Relaxed structures: KInBrI

In KInBrI at 1.5 GPa, every In atom was replaced by Li, Cu or Au. Each began in the structure of KInBrI, and the atoms and the lattice relaxed at 1.5 GPa within its symmetry.

KCuBrI (R3m), at 1.5 GPa, relaxed in PBE (VASP):
{"group": "R3m", "cell": {"a": 4.342, "c": 21.649}, "sites": [["Br", "3a", 0, 0, 0.2565], ["Cu", "3a", 0, 0, 0.0156], ["I", "3a", 0, 0, 0.7224], ["K", "3a", 0, 0, 0.5055]]}

KAuBrI (R3m), at 1.5 GPa, relaxed in PBE (VASP):
{"group": "R3m", "cell": {"a": 4.721, "c": 20.317}, "sites": [["Au", "3a", 0, 0, 0.9686], ["Br", "3a", 0, 0, 0.7553], ["I", "3a", 0, 0, 0.2835], ["K", "3a", 0, 0, 0.4927]]}
